Computed properties of MgCuSSe (P3m1)

MgCuSSe was modelled from MgZnSSe (P3m1; itself made from ZnS by substitution) by replacing Zn by Cu.

The geometry is from PBE (VASP, 500 eV cutoff) under symmetry constraints. Values from the machine-learned potential MACE-MPA-0, r2SCAN (GPAW) and LDA (GPAW) follow a separate relaxation.

Computing times, on virtual CPUs of a shared server
Method | k-points | One run
PBE (VASP) | 12×12×6 | not given
LDA (GPAW) | 12×12×6 | 2.7 min on 2 CPUs
r2SCAN (GPAW) | 12×12×6 | 1.9 min on 4 CPUs
MACE-MPA-0 | n/a | under 1 s on 1 CPU
One run is the wall time to compute the 4-atom cell from scratch, at fixed geometry with those k-points, plus any analysis of its bands, orbitals and charges, which differs between methods.

The density of states is a broadened average over interpolated bands, and can be 20% or more from the value at the Fermi level itself. The formation energy's elemental references include the S8 molecule. The Fermi velocity is from interpolated bands, which at times puts it 10 to 20% too low.

Property | PBE | MACE-MPA-0 | r2SCAN | LDA
Formation energy (eV/atom) | −0.698 | −0.700 | n/a | n/a
Volume per atom (Å³) | 22.19 | 22.41 | 21.72 | 20.60
Bulk modulus (GPa) | n/a | 54 | n/a | n/a
Density of states at E_F (states/eV per atom) | 0.56 | n/a | 0.53 | 0.50
Highest phonon at Γ (cm⁻¹) | 358 | 344 | 373 | n/a
Mean Fermi velocity (10⁵ m/s) | 3.3 | n/a | 3.5 | 3.7

It has no band gap in PBE, and the states at the Fermi level are mainly Cu d and Se p.

At 0 K, PBE finds no imaginary vibration at the zone centre.

The crystal is trigonal (P3m1). Its primitive cell in POSCAR format:
MgCuSSe
1.0
3.9361 0 0
-1.968 3.4088 0
0 0 6.6143
Mg S Cu Se
1 1 1 1
Direct
0.3333 0.6667 0.9864
0.6667 0.3333 0.8629
0.6667 0.3333 0.5143
0.3333 0.6667 0.3864